Relaxed structures: MgHg2ZnTe4

In MgHg2ZnTe4, one Te atom in 16 (next to 3 Hg and 1 Zn) was replaced by Br or Bi. All runs used one cell of 32 atoms, in which the atoms and the lattice relaxed.

MgHg2ZnTe4 (R3m), relaxed in r2SCAN+D3(BJ)-ATM:
{"group": "R3m", "cell": {"a": 4.53, "c": 44.333}, "sites": [["Hg", "3a", 0, 0, 0.2521], ["Hg", "3a", 0, 0, 0.4989], ["Mg", "3a", 0, 0, 0.748], ["Te", "3a", 0, 0, 0.1886], ["Te", "3a", 0, 0, 0.4351], ["Te", "3a", 0, 0, 0.6849], ["Te", "3a", 0, 0, 0.9415], ["Zn", "3a", 0, 0, 0.001]]}

MgHg2ZnTe4 (R3m), relaxed in HSE12:
{"group": "R3m", "cell": {"a": 4.547, "c": 44.467}, "sites": [["Hg", "3a", 0, 0, 0.5008], ["Hg", "3a", 0, 0, 0.7481], ["Mg", "3a", 0, 0, 0.2518], ["Te", "3a", 0, 0, 0.059], ["Te", "3a", 0, 0, 0.3149], ["Te", "3a", 0, 0, 0.5645], ["Te", "3a", 0, 0, 0.8116], ["Zn", "3a", 0, 0, 0.9993]]}

Br substituting for Te (next to 3 Hg and 1 Zn) in MgHg2ZnTe4 (R3m), 1 in 16, relaxed in r2SCAN:
{"group": "R3m", "cell": {"a": 9.109, "c": 44.923}, "sites": [["Br", "3a", 0, 0, 0.0539], ["Hg", "3a", 0, 0, 0.5026], ["Hg", "3a", 0, 0, 0.7506], ["Hg", "9b", 0.1681, 0.3361, 0.8347], ["Hg", "9b", 0.1778, 0.3556, 0.0824], ["Mg", "3a", 0, 0, 0.2522], ["Mg", "9b", 0.1674, 0.3347, 0.5855], ["Te", "3a", 0, 0, 0.315], ["Te", "3a", 0, 0, 0.5664], ["Te", "3a", 0, 0, 0.8126], ["Te", "9b", 0.1667, 0.3334, 0.1447], ["Te", "9b", 0.1669, 0.3337, 0.8983], ["Te", "9b", 0.1674, 0.3348, 0.6483], ["Te", "9b", 0.1699, 0.3398, 0.3907], ["Zn", "3a", 0, 0, 0.9982], ["Zn", "9b", 0.1667, 0.3334, 0.3316]]}

Br substituting for Te (next to 3 Hg and 1 Zn) in MgHg2ZnTe4 (R3m), 1 in 16, relaxed in PBEsol:
{"group": "R3m", "cell": {"a": 9.054, "c": 44.346}, "sites": [["Br", "3a", 0, 0, 0.0557], ["Hg", "3a", 0, 0, 0.5011], ["Hg", "3a", 0, 0, 0.7509], ["Hg", "9b", 0.1679, 0.3358, 0.8346], ["Hg", "9b", 0.1783, 0.3567, 0.0818], ["Mg", "3a", 0, 0, 0.2527], ["Mg", "9b", 0.1669, 0.3338, 0.5856], ["Te", "3a", 0, 0, 0.3159], ["Te", "3a", 0, 0, 0.5651], ["Te", "3a", 0, 0, 0.813], ["Te", "9b", 0.0014, 0.5007, 0.8111], ["Te", "9b", 0.167, 0.3341, 0.8982], ["Te", "9b", 0.1677, 0.3353, 0.6489], ["Te", "9b", 0.1708, 0.3416, 0.3909], ["Zn", "3a", 0, 0, 0.9987], ["Zn", "9b", 0.1669, 0.3338, 0.3312]]}

Br substituting for Te (next to 3 Hg and 1 Zn) in MgHg2ZnTe4 (R3m), 1 in 16, relaxed in r2SCAN+D3(BJ)-ATM:
{"group": "R3m", "cell": {"a": 9.061, "c": 44.71}, "sites": [["Br", "3a", 0, 0, 0.0539], ["Hg", "3a", 0, 0, 0.5029], ["Hg", "3a", 0, 0, 0.7507], ["Hg", "9b", 0.1684, 0.3368, 0.8347], ["Hg", "9b", 0.1766, 0.3531, 0.0821], ["Mg", "3a", 0, 0, 0.2523], ["Mg", "9b", 0.1675, 0.335, 0.5856], ["Te", "3a", 0, 0, 0.3151], ["Te", "3a", 0, 0, 0.5666], ["Te", "3a", 0, 0, 0.8127], ["Te", "9b", 0.1669, 0.3338, 0.1446], ["Te", "9b", 0.1669, 0.3339, 0.8983], ["Te", "9b", 0.1674, 0.3348, 0.6483], ["Te", "9b", 0.1699, 0.3399, 0.3907], ["Zn", "3a", 0, 0, 0.9981], ["Zn", "9b", 0.1668, 0.3336, 0.3316]]}

Br substituting for Te (next to 3 Hg and 1 Zn) in MgHg2ZnTe4 (R3m), 1 in 16, relaxed in HSE06:
{"group": "R3m", "cell": {"a": 9.13, "c": 44.855}, "sites": [["Br", "3a", 0, 0, 0.9455], ["Hg", "3a", 0, 0, 0.2497], ["Hg", "3a", 0, 0, 0.4979], ["Hg", "9b", 0.0018, 0.5009, 0.4988], ["Hg", "9b", 0.0215, 0.5108, 0.2508], ["Mg", "3a", 0, 0, 0.7481], ["Mg", "9b", 0.001, 0.5005, 0.748], ["Te", "3a", 0, 0, 0.1875], ["Te", "3a", 0, 0, 0.4341], ["Te", "3a", 0, 0, 0.6852], ["Te", "9b", 0.0002, 0.5001, 0.4353], ["Te", "9b", 0.0013, 0.5006, 0.6852], ["Te", "9b", 0.0058, 0.5029, 0.942], ["Te", "9b", 0.1669, 0.3337, 0.5217], ["Zn", "3a", 0, 0, 0.0018], ["Zn", "9b", 0, 0.5, 0.0015]]}

Bi substituting for Te (next to 3 Hg and 1 Zn) in MgHg2ZnTe4 (R3m), 1 in 16, spin-polarized, relaxed in r2SCAN:
{"group": "R3m", "cell": {"a": 9.079, "c": 44.927}, "sites": [["Bi", "3a", 0, 0, 0.9447], ["Hg", "3a", 0, 0, 0.2558], ["Hg", "3a", 0, 0, 0.4975], ["Hg", "9b", 0.1695, 0.339, 0.8321], ["Hg", "9b", 0.174, 0.3481, 0.5834], ["Mg", "3a", 0, 0, 0.7481], ["Mg", "9b", 0, 0.5, 0.748], ["Te", "3a", 0, 0, 0.1907], ["Te", "3a", 0, 0, 0.4346], ["Te", "3a", 0, 0, 0.6853], ["Te", "9b", 0.0014, 0.5007, 0.1876], ["Te", "9b", 0.167, 0.334, 0.7687], ["Te", "9b", 0.1685, 0.3371, 0.0187], ["Te", "9b", 0.1702, 0.3404, 0.2743], ["Zn", "3a", 0, 0, 0.0045], ["Zn", "9b", 0.1676, 0.3352, 0.3335]]}

Bi substituting for Te (next to 3 Hg and 1 Zn) in MgHg2ZnTe4 (R3m), 1 in 16, spin-polarized, relaxed in PBEsol:
{"group": "R3m", "cell": {"a": 9.012, "c": 44.573}, "sites": [["Bi", "3a", 0, 0, 0.9443], ["Hg", "3a", 0, 0, 0.2542], ["Hg", "3a", 0, 0, 0.4975], ["Hg", "9b", 0.1682, 0.3363, 0.8325], ["Hg", "9b", 0.1719, 0.3438, 0.5838], ["Mg", "3a", 0, 0, 0.7478], ["Mg", "9b", 0.0006, 0.5003, 0.7479], ["Te", "3a", 0, 0, 0.1902], ["Te", "3a", 0, 0, 0.4349], ["Te", "3a", 0, 0, 0.6847], ["Te", "9b", 0.0022, 0.5011, 0.1879], ["Te", "9b", 0.1667, 0.3335, 0.7692], ["Te", "9b", 0.1685, 0.337, 0.0184], ["Te", "9b", 0.1693, 0.3385, 0.2742], ["Zn", "3a", 0, 0, 0.0041], ["Zn", "9b", 0.1672, 0.3344, 0.3335]]}

Bi substituting for Te (next to 3 Hg and 1 Zn) in MgHg2ZnTe4 (R3m), 1 in 16, spin-polarized, relaxed in r2SCAN+D3(BJ)-ATM:
{"group": "R3m", "cell": {"a": 9.033, "c": 44.716}, "sites": [["Bi", "3a", 0, 0, 0.9449], ["Hg", "3a", 0, 0, 0.2562], ["Hg", "3a", 0, 0, 0.4975], ["Hg", "9b", 0.1699, 0.3399, 0.8321], ["Hg", "9b", 0.1744, 0.3488, 0.5833], ["Mg", "3a", 0, 0, 0.7482], ["Mg", "9b", 0.1667, 0.3334, 0.0812], ["Te", "3a", 0, 0, 0.191], ["Te", "3a", 0, 0, 0.4346], ["Te", "3a", 0, 0, 0.6853], ["Te", "9b", 0.0011, 0.5006, 0.1875], ["Te", "9b", 0.1671, 0.3342, 0.7686], ["Te", "9b", 0.1687, 0.3374, 0.0187], ["Te", "9b", 0.1706, 0.3413, 0.2743], ["Zn", "3a", 0, 0, 0.0048], ["Zn", "9b", 0.1677, 0.3355, 0.3335]]}
